Relaxed structures: La6BiSe5

In La6BiSe5, one Se atom in 15 (site 1 of 3) was replaced by S, Cl or Te. All runs used one cell of 36 atoms, in which the atoms and the lattice relaxed.

S substituting for Se (site 1 of 3) in La6BiSe5 (C2/m), 1 in 15, relaxed in r2SCAN:
{"group": "C2/m", "cell": {"a": 14.541, "b": 13.14, "c": 12.388, "beta": 115.4}, "sites": [["Bi", "2c", 0, 0, 0.5], ["Bi", "4i", 0.1664, 0.5, 0.8329], ["La", "4i", 0.0012, 0, 0.7646], ["La", "4i", 0.1666, 0.5, 0.5746], ["La", "4i", 0.1673, 0.5, 0.0917], ["La", "8j", 0.0061, 0.3268, 0.2521], ["La", "8j", 0.1552, 0.1673, 0.0782], ["La", "8j", 0.1732, 0.1722, 0.5858], ["S", "2a", 0, 0, 0], ["Se", "4g", 0, 0.3387, 0], ["Se", "4h", 0, 0.3325, 0.5], ["Se", "4i", 0.1661, 0.5, 0.3326], ["Se", "8j", 0.1664, 0.1612, 0.3332], ["Se", "8j", 0.1685, 0.1686, 0.8343]]}

S substituting for Se (site 1 of 3) in La6BiSe5 (C2/m), 1 in 15, relaxed in PBEsol:
{"group": "C2/m", "cell": {"a": 14.335, "b": 12.945, "c": 12.209, "beta": 115.41}, "sites": [["Bi", "2c", 0, 0, 0.5], ["Bi", "4i", 0.1662, 0.5, 0.8329], ["La", "4i", 0.0022, 0, 0.7652], ["La", "4i", 0.1658, 0.5, 0.5739], ["La", "4i", 0.1678, 0.5, 0.0924], ["La", "8j", 0.0065, 0.3266, 0.2527], ["La", "8j", 0.1556, 0.168, 0.0782], ["La", "8j", 0.1735, 0.1728, 0.5865], ["S", "2a", 0, 0, 0], ["Se", "4g", 0, 0.3391, 0], ["Se", "4h", 0, 0.3323, 0.5], ["Se", "4i", 0.1662, 0.5, 0.3328], ["Se", "8j", 0.1662, 0.1603, 0.3331], ["Se", "8j", 0.1685, 0.169, 0.8344]]}

Cl substituting for Se (site 1 of 3) in La6BiSe5 (C2/m), 1 in 15, relaxed in r2SCAN:
{"group": "C2/m", "cell": {"a": 14.524, "b": 13.17, "c": 12.394, "beta": 115.49}, "sites": [["Bi", "2c", 0, 0, 0.5], ["Bi", "4i", 0.1689, 0.5, 0.8344], ["Cl", "2a", 0, 0, 0], ["La", "4i", 0.001, 0, 0.7579], ["La", "4i", 0.167, 0.5, 0.5754], ["La", "4i", 0.167, 0.5, 0.0919], ["La", "8j", 0.0059, 0.3274, 0.2513], ["La", "8j", 0.1616, 0.1765, 0.0817], ["La", "8j", 0.1739, 0.1731, 0.5862], ["Se", "4g", 0, 0.3396, 0], ["Se", "4h", 0, 0.3328, 0.5], ["Se", "4i", 0.1663, 0.5, 0.3335], ["Se", "8j", 0.1659, 0.1611, 0.3328], ["Se", "8j", 0.1668, 0.1671, 0.8336]]}

Cl substituting for Se (site 1 of 3) in La6BiSe5 (C2/m), 1 in 15, relaxed in PBEsol:
{"group": "C2/m", "cell": {"a": 14.31, "b": 12.977, "c": 12.212, "beta": 115.51}, "sites": [["Bi", "2c", 0, 0, 0.5], ["Bi", "4i", 0.1685, 0.5, 0.8341], ["Cl", "2a", 0, 0, 0], ["La", "4i", 0.0021, 0, 0.7602], ["La", "4i", 0.1662, 0.5, 0.5745], ["La", "4i", 0.1677, 0.5, 0.0925], ["La", "8j", 0.006, 0.327, 0.2521], ["La", "8j", 0.1603, 0.1752, 0.0806], ["La", "8j", 0.1739, 0.1735, 0.5865], ["Se", "4g", 0, 0.3401, 0], ["Se", "4h", 0, 0.3326, 0.5], ["Se", "4i", 0.1664, 0.5, 0.3333], ["Se", "8j", 0.1657, 0.1604, 0.3327], ["Se", "8j", 0.1674, 0.1679, 0.8338]]}

Te substituting for Se (site 1 of 3) in La6BiSe5 (C2/m), 1 in 15, relaxed in r2SCAN:
{"group": "C2/m", "cell": {"a": 14.612, "b": 13.204, "c": 12.481, "beta": 115.42}, "sites": [["Bi", "2c", 0, 0, 0.5], ["Bi", "4i", 0.1668, 0.5, 0.8337], ["La", "4i", 0.0016, 0, 0.2499], ["La", "4i", 0.1655, 0.5, 0.5746], ["La", "4i", 0.1675, 0.5, 0.0926], ["La", "8j", 0.0074, 0.3288, 0.2531], ["La", "8j", 0.1663, 0.1786, 0.0843], ["La", "8j", 0.1732, 0.172, 0.5859], ["Se", "4g", 0, 0.3387, 0], ["Se", "4h", 0, 0.3323, 0.5], ["Se", "4i", 0.1674, 0.5, 0.3341], ["Se", "8j", 0.1634, 0.1657, 0.8317], ["Se", "8j", 0.1677, 0.1623, 0.3342], ["Te", "2a", 0, 0, 0]]}

Te substituting for Se (site 1 of 3) in La6BiSe5 (C2/m), 1 in 15, relaxed in PBEsol:
{"group": "C2/m", "cell": {"a": 14.396, "b": 13.014, "c": 12.299, "beta": 115.45}, "sites": [["Bi", "2c", 0, 0, 0.5], ["Bi", "4i", 0.1671, 0.5, 0.8337], ["La", "4i", 0.0013, 0, 0.2493], ["La", "4i", 0.165, 0.5, 0.5738], ["La", "4i", 0.1684, 0.5, 0.0932], ["La", "8j", 0.0074, 0.3281, 0.2534], ["La", "8j", 0.1658, 0.1792, 0.0834], ["La", "8j", 0.1732, 0.1725, 0.5862], ["Se", "4g", 0, 0.3396, 0], ["Se", "4h", 0, 0.3321, 0.5], ["Se", "4i", 0.1672, 0.5, 0.3339], ["Se", "8j", 0.1633, 0.1656, 0.8315], ["Se", "8j", 0.1677, 0.1617, 0.334], ["Te", "2a", 0, 0, 0]]}
